BeHg3Se3Te (Amm2)

BeHg3Se3Te was built from MgZn3Se3Te (Amm2; itself made from ZnSe by substitution) by replacing Zn by Hg, then replacing Mg by Be.

The geometry is from r2SCAN (VASP, 450 eV cutoff) under symmetry constraints. Values from the hybrid HSE06 (VASP), PBEsol (VASP) and the machine-learned potential MACE-MPA-0+D3(BJ) follow a separate relaxation.

Computing times, on virtual CPUs of a shared Intel Xeon server
Method | k-points | One run
r2SCAN (VASP) | 6×4×4 | 3.8 min on 1 CPU
PBEsol (VASP) | 6×4×4 | 1.7 min on 1 CPU
r2SCAN-L (VASP) | 6×4×4 | 3.9 min on 1 CPU
HSE06 (VASP) | 4×2×2 | 70 s on 12 CPUs
MACE-MPA-0+D3(BJ) | n/a | under 1 s on 1 CPU
One run is the wall time to compute the 8-atom cell from scratch, at fixed geometry with those k-points, plus any analysis of its bands, orbitals and charges, which differs between methods. Semilocal runs correct the energies, forces and stresses of HSE06 (VASP) for a coarse k-mesh, and a single run's time leaves them out.

A machine-learned potential finds that this structure, once disturbed, distorts and gains at least 31 meV per atom. Spin-orbit coupling is left out of the properties listed below, though the crystal holds Hg and Te. The HSE06 k-mesh is coarse, which can put its gap about 0.1 eV off.

The crystal is orthorhombic (Amm2). Its primitive cell in extended XYZ format, in Å:
8
Lattice="4.2478 0 0 0 4.2726 6.088 0 -4.2726 6.088" pbc="T T T"
Be 2.124 0 0.003
Hg 0 -2.011 9.085
Hg 2.124 0 6.288
Hg 0 2.011 9.085
Se 2.124 -2.401 7.432
Se 0 0 10.909
Se 2.124 2.401 7.432
Te 0 0 4.558

Be has 4 Se at 2.30 to 2.47 Å.

Property | Method and value
Band gap (eV) | r2SCAN gives 0.00, HSE06 gives 0.32, PBEsol gives 0.00
Formation energy (eV/atom) | r2SCAN gives −0.262, HSE06 gives −0.309, PBEsol gives −0.200, MACE-MPA-0+D3(BJ) gives −0.172
Volume per atom (Å³) | r2SCAN gives 27.62, HSE06 gives 27.53, PBEsol gives 26.99, MACE-MPA-0+D3(BJ) gives 27.14
Harmonic-mean electron mass (m_e) | HSE06 gives 0.055
Harmonic-mean hole mass (m_e) | HSE06 gives 0.11
Highest TO phonon at Γ (cm⁻¹) | PBEsol gives 395, MACE-MPA-0+D3(BJ) gives 396

It has no band gap in r2SCAN.

At 0 K, PBEsol finds a vibration that is very soft or unstable.